Relaxed structures: ErHCl

A second layer was laid on a sheet of ErHCl, in different stackings. The atoms and the in-plane lattice relaxed, and the threefold axis kept the layers from sliding.

A sheet of ErHCl, spin-polarized, relaxed in rVV10:
6
Lattice="3.8035 0 0 -1.9017 3.2939 0 0 0 19.1669" pbc="T T F"
Cl 1.902 1.098 6.49
Er 0 0 8.163
H 0 2.196 8.783
H 0 0 10.384
Er 0 2.196 11.004
Cl 1.902 1.098 12.677

A sheet of ErHCl, spin-polarized, relaxed in r2SCAN+D3(BJ):
6
Lattice="3.7129 0 0 -1.8565 3.2155 0 0 0 19.1669" pbc="T T F"
Cl 1.856 1.072 6.541
Er 0 0 8.226
H 0 2.144 8.77
H 0 0 10.397
Er 0 2.144 10.941
Cl 1.856 1.072 12.626

A sheet of ErHCl, two layers, parallel, Cl over Cl, spin-polarized, relaxed in rVV10:
12
Lattice="3.8021 0 0 -1.901 3.2927 0 0 0 29.0727" pbc="T T F"
Cl 0 2.195 6.618
Er 1.901 1.098 8.292
H 0 0 8.911
H 1.901 1.098 10.513
Er 0 0 11.131
Cl 0 2.195 12.802
Cl 0 2.195 16.271
Er 1.901 1.098 17.942
H 0 0 18.56
H 1.901 1.098 20.161
Er 0 0 20.781
Cl 0 2.195 22.454

A sheet of ErHCl, two layers, parallel, Cl over Cl, spin-polarized, relaxed in r2SCAN+D3(BJ):
12
Lattice="3.7122 0 0 -1.8561 3.2149 0 0 0 29.0727" pbc="T T F"
Cl 0 2.143 6.687
Er 1.856 1.072 8.372
H 0 0 8.915
H 1.856 1.072 10.544
Er 0 0 11.086
Cl 0 2.143 12.766
Cl 0 2.143 16.307
Er 1.856 1.072 17.987
H 0 0 18.529
H 1.856 1.072 20.157
Er 0 0 20.701
Cl 0 2.143 22.386

A sheet of ErHCl, two layers, parallel, Cl over H, spin-polarized, relaxed in rVV10:
12
Lattice="3.8044 0 0 -1.9022 3.2947 0 0 0 28.3727" pbc="T T F"
Cl 0 2.196 6.562
Er 1.902 1.098 8.235
H 0 0 8.854
H 1.902 1.098 10.455
Er 0 0 11.074
Cl 0 2.196 12.742
Cl 1.902 1.098 15.631
Er 0 0 17.299
H 0 2.196 17.917
H 0 0 19.519
Er 0 2.196 20.138
Cl 1.902 1.098 21.81

A sheet of ErHCl, two layers, parallel, Cl over H, spin-polarized, relaxed in r2SCAN+D3(BJ):
12
Lattice="3.7131 0 0 -1.8566 3.2156 0 0 0 28.3727" pbc="T T F"
Cl 0 2.144 6.618
Er 1.857 1.072 8.303
H 0 0 8.846
H 1.857 1.072 10.475
Er 0 0 11.016
Cl 0 2.144 12.695
Cl 1.857 1.072 15.678
Er 0 0 17.356
H 0 2.144 17.898
H 0 0 19.527
Er 0 2.144 20.07
Cl 1.857 1.072 21.755

A sheet of ErHCl, two layers, turned 180°, Cl over Cl, spin-polarized, relaxed in rVV10:
12
Lattice="3.802 0 0 -1.901 3.2927 0 0 0 29.0727" pbc="T T F"
Cl 0 2.195 6.619
Er 1.901 1.098 8.292
H 0 0 8.912
H 1.901 1.098 10.513
Er 0 0 11.132
Cl 0 2.195 12.802
Cl 0 2.195 16.271
Er 0 0 17.941
H 1.901 1.098 18.56
H 0 0 20.161
Er 1.901 1.098 20.78
Cl 0 2.195 22.454

A sheet of ErHCl, two layers, turned 180°, Cl over Cl, spin-polarized, relaxed in r2SCAN+D3(BJ):
12
Lattice="3.7121 0 0 -1.8561 3.2148 0 0 0 29.0727" pbc="T T F"
Cl 0 2.143 6.686
Er 1.856 1.072 8.371
H 0 0 8.914
H 1.856 1.072 10.543
Er 0 0 11.085
Cl 0 2.143 12.765
Cl 0 2.143 16.308
Er 0 0 17.988
H 1.856 1.072 18.53
H 0 0 20.159
Er 1.856 1.072 20.702
Cl 0 2.143 22.387
